Relaxed structures: MoRu5Al4

In MoRu5Al4, one Al atom in 16 (8-fold site) was replaced by Si, Cd or In. All runs used one cell of 40 atoms, in which the atoms and the lattice relaxed.

MoRu5Al4 (P4/mmm), relaxed in PBEsol (VASP):
{"group": "P4/mmm", "cell": {"a": 2.976, "c": 15.166}, "sites": [["Al", "2g", 0, 0, 0.2079], ["Al", "2g", 0, 0, 0.4022], ["Mo", "1a", 0, 0, 0], ["Ru", "1d", 0.5, 0.5, 0.5], ["Ru", "2h", 0.5, 0.5, 0.1051], ["Ru", "2h", 0.5, 0.5, 0.3028]]}

Si substituting for Al (8-fold site) in MoRu5Al4 (P4/mmm), 1 in 16, relaxed in r2SCAN (VASP):
{"group": "I4mm", "cell": {"a": 5.967, "c": 30.343}, "sites": [["Al", "2a", 0, 0, 0.1036], ["Al", "2a", 0, 0, 0.2998], ["Al", "2a", 0, 0, 0.3954], ["Al", "2a", 0, 0, 0.6053], ["Al", "2a", 0, 0, 0.7013], ["Al", "2a", 0, 0, 0.7978], ["Al", "2a", 0, 0, 0.8957], ["Al", "4b", 0, 0.5, 0.1048], ["Al", "4b", 0, 0.5, 0.2012], ["Al", "4b", 0, 0.5, 0.2983], ["Al", "4b", 0, 0.5, 0.3955], ["Mo", "2a", 0, 0, 0.0001], ["Mo", "2a", 0, 0, 0.5], ["Mo", "4b", 0, 0.5, 0.0001], ["Ru", "8c", 0.2456, 0.2456, 0.2491], ["Ru", "8c", 0.2462, 0.2462, 0.1524], ["Ru", "8c", 0.2492, 0.2492, 0.8483], ["Ru", "8c", 0.2495, 0.2495, 0.553], ["Ru", "8c", 0.25, 0.25, 0.4473], ["Si", "2a", 0, 0, 0.2014]]}

Si substituting for Al (8-fold site) in MoRu5Al4 (P4/mmm), 1 in 16, relaxed in PBEsol (VASP):
{"group": "I4mm", "cell": {"a": 5.942, "c": 30.298}, "sites": [["Al", "2a", 0, 0, 0.1032], ["Al", "2a", 0, 0, 0.2999], ["Al", "2a", 0, 0, 0.3957], ["Al", "2a", 0, 0, 0.6051], ["Al", "2a", 0, 0, 0.7012], ["Al", "2a", 0, 0, 0.7977], ["Al", "2a", 0, 0, 0.896], ["Al", "4b", 0, 0.5, 0.1045], ["Al", "4b", 0, 0.5, 0.2011], ["Al", "4b", 0, 0.5, 0.2984], ["Al", "4b", 0, 0.5, 0.3958], ["Mo", "2a", 0, 0, 0.0002], ["Mo", "2a", 0, 0, 0.5], ["Mo", "4b", 0, 0.5, 0.0001], ["Ru", "8c", 0.2455, 0.2455, 0.249], ["Ru", "8c", 0.246, 0.246, 0.1524], ["Ru", "8c", 0.2491, 0.2491, 0.8482], ["Ru", "8c", 0.2494, 0.2494, 0.5529], ["Ru", "8c", 0.25, 0.25, 0.4474], ["Si", "2a", 0, 0, 0.2013]]}

Cd substituting for Al (8-fold site) in MoRu5Al4 (P4/mmm), 1 in 16, relaxed in r2SCAN (VASP):
{"group": "I4mm", "cell": {"a": 6.005, "c": 30.461}, "sites": [["Al", "2a", 0, 0, 0.1035], ["Al", "2a", 0, 0, 0.2997], ["Al", "2a", 0, 0, 0.3961], ["Al", "2a", 0, 0, 0.6022], ["Al", "2a", 0, 0, 0.7008], ["Al", "2a", 0, 0, 0.8013], ["Al", "2a", 0, 0, 0.8962], ["Al", "4b", 0, 0.5, 0.1031], ["Al", "4b", 0, 0.5, 0.2011], ["Al", "4b", 0, 0.5, 0.3002], ["Al", "4b", 0, 0.5, 0.3961], ["Cd", "2a", 0, 0, 0.201], ["Mo", "2a", 0, 0, 0.4996], ["Mo", "2a", 0, 0, 0.9997], ["Mo", "4b", 0, 0.5, 0.4996], ["Ru", "8c", 0.2442, 0.2442, 0.7518], ["Ru", "8c", 0.2453, 0.2453, 0.6493], ["Ru", "8c", 0.2497, 0.2497, 0.0517], ["Ru", "8c", 0.2498, 0.2498, 0.4475], ["Ru", "8c", 0.2499, 0.2499, 0.3496]]}

Cd substituting for Al (8-fold site) in MoRu5Al4 (P4/mmm), 1 in 16, relaxed in PBEsol (VASP):
{"group": "I4mm", "cell": {"a": 5.977, "c": 30.425}, "sites": [["Al", "2a", 0, 0, 0.1033], ["Al", "2a", 0, 0, 0.2996], ["Al", "2a", 0, 0, 0.3964], ["Al", "2a", 0, 0, 0.6018], ["Al", "2a", 0, 0, 0.7007], ["Al", "2a", 0, 0, 0.8013], ["Al", "2a", 0, 0, 0.8966], ["Al", "4b", 0, 0.5, 0.1028], ["Al", "4b", 0, 0.5, 0.201], ["Al", "4b", 0, 0.5, 0.3002], ["Al", "4b", 0, 0.5, 0.3965], ["Cd", "2a", 0, 0, 0.2009], ["Mo", "2a", 0, 0, 0.4997], ["Mo", "2a", 0, 0, 0.9997], ["Mo", "4b", 0, 0.5, 0.4996], ["Ru", "8c", 0.2444, 0.2444, 0.7517], ["Ru", "8c", 0.2452, 0.2452, 0.6493], ["Ru", "8c", 0.2496, 0.2496, 0.0517], ["Ru", "8c", 0.2498, 0.2498, 0.4476], ["Ru", "8c", 0.2499, 0.2499, 0.3496]]}

In substituting for Al (8-fold site) in MoRu5Al4 (P4/mmm), 1 in 16, relaxed in r2SCAN (VASP):
{"group": "I4mm", "cell": {"a": 6.006, "c": 30.466}, "sites": [["Al", "2a", 0, 0, 0.1031], ["Al", "2a", 0, 0, 0.3], ["Al", "2a", 0, 0, 0.3961], ["Al", "2a", 0, 0, 0.6025], ["Al", "2a", 0, 0, 0.7008], ["Al", "2a", 0, 0, 0.801], ["Al", "2a", 0, 0, 0.8961], ["Al", "4b", 0, 0.5, 0.1032], ["Al", "4b", 0, 0.5, 0.2011], ["Al", "4b", 0, 0.5, 0.3001], ["Al", "4b", 0, 0.5, 0.3961], ["In", "2a", 0, 0, 0.2011], ["Mo", "2a", 0, 0, 0.4996], ["Mo", "2a", 0, 0, 0.9996], ["Mo", "4b", 0, 0.5, 0.4996], ["Ru", "8c", 0.2445, 0.2445, 0.7516], ["Ru", "8c", 0.2458, 0.2458, 0.6494], ["Ru", "8c", 0.2498, 0.2498, 0.3496], ["Ru", "8c", 0.2498, 0.2498, 0.0518], ["Ru", "8c", 0.2499, 0.2499, 0.4475]]}

In substituting for Al (8-fold site) in MoRu5Al4 (P4/mmm), 1 in 16, relaxed in PBEsol (VASP):
{"group": "I4mm", "cell": {"a": 5.979, "c": 30.426}, "sites": [["Al", "2a", 0, 0, 0.1029], ["Al", "2a", 0, 0, 0.3], ["Al", "2a", 0, 0, 0.3965], ["Al", "2a", 0, 0, 0.6021], ["Al", "2a", 0, 0, 0.7007], ["Al", "2a", 0, 0, 0.8011], ["Al", "2a", 0, 0, 0.8965], ["Al", "4b", 0, 0.5, 0.1029], ["Al", "4b", 0, 0.5, 0.201], ["Al", "4b", 0, 0.5, 0.3001], ["Al", "4b", 0, 0.5, 0.3965], ["In", "2a", 0, 0, 0.201], ["Mo", "2a", 0, 0, 0.4996], ["Mo", "2a", 0, 0, 0.9996], ["Mo", "4b", 0, 0.5, 0.4996], ["Ru", "8c", 0.2446, 0.2446, 0.7516], ["Ru", "8c", 0.2457, 0.2457, 0.6495], ["Ru", "8c", 0.2497, 0.2497, 0.0517], ["Ru", "8c", 0.2498, 0.2498, 0.3496], ["Ru", "8c", 0.2499, 0.2499, 0.4476]]}
